Monoclinic Nb2S5 from first principles

Nb2S5 was derived from Ta2O5 (C2) by replacing Ta by Nb, then replacing O by S.

PBE: plane-wave DFT (our DFT code), gave the structure
SevenNet-l3i5: machine-learned potential, relaxed for itself

Computing times, on virtual CPUs of a shared Intel Xeon (Granite Rapids) server
Method | k-points | One run
PBE (our DFT code) | 6×6×7 | 82 s on 1 CPU
r2SCAN+rVV10 (VASP) | 6×6×7 | not given
HSE03 (our DFT code) | 4×4×4 | 11 min on 1 CPU
SevenNet-l3i5 | n/a | under 1 s on 1 CPU
One run is the wall time to compute the 7-atom cell from scratch, at fixed geometry with those k-points, plus any analysis of its bands, orbitals and charges, which differs between methods.

A machine-learned potential finds that this structure, once disturbed, distorts and gains at least 53 meV per atom. The density of states is a broadened average over interpolated bands, and can be 20% or more from the value at the Fermi level itself. The formation energy's elemental references include the S8 molecule.

The crystal is monoclinic (C2/m). Its primitive cell in POSCAR format:
Nb2S5
1.0
4.913 -4.157 0.2293
4.913 4.157 0.2293
-4.4124 0 5.1023
S Nb
5 2
Direct
0.5156 0.4844 0.5
0.5156 0.9844 0
0.9291 0.898 0.69
0.102 0.0709 0.31
0.0156 0.4844 0
0.2281 0.197 0.1202
0.803 0.7719 0.8798

Formation energy (eV/atom): PBE gives −0.664, SevenNet-l3i5 gives −0.650
Volume per atom (Å³): PBE gives 30.97, SevenNet-l3i5 gives 30.37
Bulk modulus (GPa): PBE gives 27, SevenNet-l3i5 gives 21
Density of states at E_F (states/eV per atom): PBE gives 0.03
Shear modulus (GPa): PBE gives 12, SevenNet-l3i5 gives 8
Highest phonon at Γ (cm⁻¹): PBE gives 467, SevenNet-l3i5 gives 426

It has no band gap in PBE, and the states at the Fermi level are mainly S p and Nb d.

At 0 K, PBE finds it unstable, with imaginary vibration at the zone centre (down to 111i cm⁻¹).